Relaxed structures: Ti4CN3

Biaxial strain was applied to Ti4CN3 in the (001) plane. Positive strain is tensile. Indices refer to the conventional cell of the ordered crystal (Cmmm). On the cubic axes of the simpler crystal in which C and N aren't told apart, (001) is of the type {110}. The atoms and the rest of the lattice relaxed, so that the only stress is the imposed one.

Ti4CN3 (Cmmm), -2% biaxial strain in the (001) plane, relaxed in r2SCAN (VASP):
{"group": "Cmmm", "cell": {"a": 5.913, "b": 8.355, "c": 3.046}, "sites": [["C", "2d", 0, 0, 0.5], ["N", "2c", 0, 0.5, 0.5], ["N", "4e", 0.25, 0.25, 0], ["Ti", "4g", 0.2476, 0, 0], ["Ti", "4j", 0, 0.2485, 0.5]]}

Ti4CN3 (Cmmm), -2% biaxial strain in the (001) plane, relaxed in PBEsol (VASP):
{"group": "Cmmm", "cell": {"a": 5.865, "b": 8.289, "c": 3.023}, "sites": [["C", "2d", 0, 0, 0.5], ["N", "2c", 0, 0.5, 0.5], ["N", "4e", 0.25, 0.25, 0], ["Ti", "4g", 0.2484, 0, 0], ["Ti", "4j", 0, 0.2491, 0.5]]}

Ti4CN3 (Cmmm), -2% biaxial strain in the (001) plane, relaxed in LDA (CP2K):
{"group": "Cmmm", "cell": {"a": 5.815, "b": 8.22, "c": 2.999}, "sites": [["C", "2d", 0, 0, 0.5], ["N", "2c", 0, 0.5, 0.5], ["N", "4e", 0.25, 0.25, 0], ["Ti", "4g", 0.2486, 0, 0], ["Ti", "4j", 0, 0.2491, 0.5]]}

Ti4CN3 (Cmmm), -1% biaxial strain in the (001) plane, relaxed in r2SCAN (VASP):
{"group": "Cmmm", "cell": {"a": 5.973, "b": 8.44, "c": 3.027}, "sites": [["C", "2d", 0, 0, 0.5], ["N", "2c", 0, 0.5, 0.5], ["N", "4e", 0.25, 0.25, 0], ["Ti", "4g", 0.2476, 0, 0], ["Ti", "4j", 0, 0.2479, 0.5]]}

Ti4CN3 (Cmmm), -1% biaxial strain in the (001) plane, relaxed in PBEsol (VASP):
{"group": "Cmmm", "cell": {"a": 5.925, "b": 8.373, "c": 3.004}, "sites": [["C", "2d", 0, 0, 0.5], ["N", "2c", 0, 0.5, 0.5], ["N", "4e", 0.25, 0.25, 0], ["Ti", "4g", 0.2484, 0, 0], ["Ti", "4j", 0, 0.2485, 0.5]]}

Ti4CN3 (Cmmm), -1% biaxial strain in the (001) plane, relaxed in LDA (CP2K):
{"group": "Cmmm", "cell": {"a": 5.875, "b": 8.304, "c": 2.979}, "sites": [["C", "2d", 0, 0, 0.5], ["N", "2c", 0, 0.5, 0.5], ["N", "4e", 0.25, 0.25, 0], ["Ti", "4g", 0.2485, 0, 0], ["Ti", "4j", 0, 0.2486, 0.5]]}

Ti4CN3 (Cmmm), +1% biaxial strain in the (001) plane, relaxed in r2SCAN (VASP):
{"group": "Cmmm", "cell": {"a": 6.094, "b": 8.611, "c": 2.994}, "sites": [["C", "2d", 0, 0, 0.5], ["N", "2c", 0, 0.5, 0.5], ["N", "4e", 0.25, 0.25, 0], ["Ti", "4g", 0.2477, 0, 0], ["Ti", "4j", 0, 0.2466, 0.5]]}

Ti4CN3 (Cmmm), +1% biaxial strain in the (001) plane, relaxed in PBEsol (VASP):
{"group": "Cmmm", "cell": {"a": 6.044, "b": 8.543, "c": 2.97}, "sites": [["C", "2d", 0, 0, 0.5], ["N", "2c", 0, 0.5, 0.5], ["N", "4e", 0.25, 0.25, 0], ["Ti", "4g", 0.2485, 0, 0], ["Ti", "4j", 0, 0.2473, 0.5]]}

Ti4CN3 (Cmmm), +1% biaxial strain in the (001) plane, relaxed in LDA (CP2K):
{"group": "Cmmm", "cell": {"a": 5.993, "b": 8.472, "c": 2.944}, "sites": [["C", "2d", 0, 0, 0.5], ["N", "2c", 0, 0.5, 0.5], ["N", "4e", 0.25, 0.25, 0], ["Ti", "4g", 0.2486, 0, 0], ["Ti", "4j", 0, 0.2474, 0.5]]}

Ti4CN3 (Cmmm), +2% biaxial strain in the (001) plane, relaxed in r2SCAN (VASP):
{"group": "Cmmm", "cell": {"a": 6.154, "b": 8.696, "c": 2.979}, "sites": [["C", "2d", 0, 0, 0.5], ["N", "2c", 0, 0.5, 0.5], ["N", "4e", 0.25, 0.25, 0], ["Ti", "4g", 0.2478, 0, 0], ["Ti", "4j", 0, 0.2457, 0.5]]}

Ti4CN3 (Cmmm), +2% biaxial strain in the (001) plane, relaxed in PBEsol (VASP):
{"group": "Cmmm", "cell": {"a": 6.104, "b": 8.627, "c": 2.954}, "sites": [["C", "2d", 0, 0, 0.5], ["N", "2c", 0, 0.5, 0.5], ["N", "4e", 0.25, 0.25, 0], ["Ti", "4g", 0.2486, 0, 0], ["Ti", "4j", 0, 0.2465, 0.5]]}

Ti4CN3 (Cmmm), +2% biaxial strain in the (001) plane, relaxed in LDA (CP2K):
{"group": "Cmmm", "cell": {"a": 6.053, "b": 8.556, "c": 2.929}, "sites": [["C", "2d", 0, 0, 0.5], ["N", "2c", 0, 0.5, 0.5], ["N", "4e", 0.25, 0.25, 0], ["Ti", "4g", 0.2487, 0, 0], ["Ti", "4j", 0, 0.2467, 0.5]]}

Ti4CN3 (Cmmm), +2% biaxial strain in the (001) plane, other dimensions held, relaxed in r2SCAN (VASP):
{"group": "Cmmm", "cell": {"a": 6.154, "b": 8.696, "c": 3.01}, "sites": [["C", "2d", 0, 0, 0.5], ["N", "2c", 0, 0.5, 0.5], ["N", "4e", 0.25, 0.25, 0], ["Ti", "4g", 0.2476, 0, 0], ["Ti", "4j", 0, 0.246, 0.5]]}

Ti4CN3 (Cmmm), +2% biaxial strain in the (001) plane, other dimensions held, relaxed in PBEsol (VASP):
{"group": "Cmmm", "cell": {"a": 6.104, "b": 8.627, "c": 2.986}, "sites": [["C", "2d", 0, 0, 0.5], ["N", "2c", 0, 0.5, 0.5], ["N", "4e", 0.25, 0.25, 0], ["Ti", "4g", 0.2484, 0, 0], ["Ti", "4j", 0, 0.2468, 0.5]]}

Ti4CN3 (Cmmm), +2% biaxial strain in the (001) plane, other dimensions held, relaxed in LDA (CP2K):
{"group": "Cmmm", "cell": {"a": 6.053, "b": 8.556, "c": 2.961}, "sites": [["C", "2d", 0, 0, 0.5], ["N", "2c", 0, 0.5, 0.5], ["N", "4e", 0.25, 0.25, 0], ["Ti", "4g", 0.2485, 0, 0], ["Ti", "4j", 0, 0.2469, 0.5]]}
